Relaxed structures: Mn2RuSn

Films of Mn2RuSn with (110) faces were cut to different thicknesses. Each has the bulk's composition, and bare surfaces. The in-plane lattice was held at the bulk's, and all atoms relaxed.

Mn2RuSn (F-43m), spin-polarized, relaxed in PBEsol (doubtful):
{"group": "F-43m", "cell": {"a": 6.071}, "sites": [["Mn", "4a", 0, 0, 0], ["Mn", "4c", 0.25, 0.25, 0.25], ["Ru", "4b", 0, 0, 0.5], ["Sn", "4d", 0.25, 0.25, 0.75]]}

The (110) surface of Mn2RuSn (F-43m), 4.3 Å film, spin-polarized, relaxed in PBEsol:
8
Lattice="6.0713 0 0 0 4.293 0 0 0 15.1465" pbc="T T F"
Sn 1.444 0 6.03
Mn 4.636 0 6.333
Mn 3.02 2.147 6.656
Ru 0.007 2.147 6.869
Ru 3.043 0 8.278
Mn 6.056 0 8.49
Mn 1.601 2.147 8.814
Sn 4.479 2.147 9.117

The (110) surface of Mn2RuSn (F-43m), 6.4 Å film, spin-polarized, relaxed in PBEsol:
12
Lattice="6.0713 0 0 0 4.293 0 0 0 17.2931" pbc="T T F"
Sn 1.49 0 6.056
Mn 2.94 2.147 6.462
Mn 4.618 0 6.579
Ru 0.079 2.147 6.713
Mn 0.217 0 8.647
Ru 2.84 0 8.647
Mn 1.558 2.147 8.647
Sn 4.454 2.147 8.647
Ru 0.079 2.147 10.58
Mn 4.618 0 10.714
Mn 2.94 2.147 10.831
Sn 1.49 0 11.237

The (110) surface of Mn2RuSn (F-43m), 8.6 Å film, spin-polarized, relaxed in PBEsol (doubtful):
16
Lattice="6.0713 0 0 0 4.293 0 0 0 19.4396" pbc="T T F"
Sn 1.45 0 5.685
Mn 4.693 0 6.44
Mn 2.799 2.147 6.61
Ru 0.148 2.147 6.714
Ru 2.872 0 8.208
Mn 0.257 0 8.277
Sn 4.523 2.147 8.733
Mn 1.473 2.147 8.97
Mn 4.508 0 10.47
Sn 1.487 0 10.707
Mn 3.293 2.147 11.163
Ru 5.908 2.147 11.232
Ru 3.183 0 12.725
Mn 5.834 0 12.829
Mn 1.657 2.147 12.999
Sn 4.485 2.147 13.755
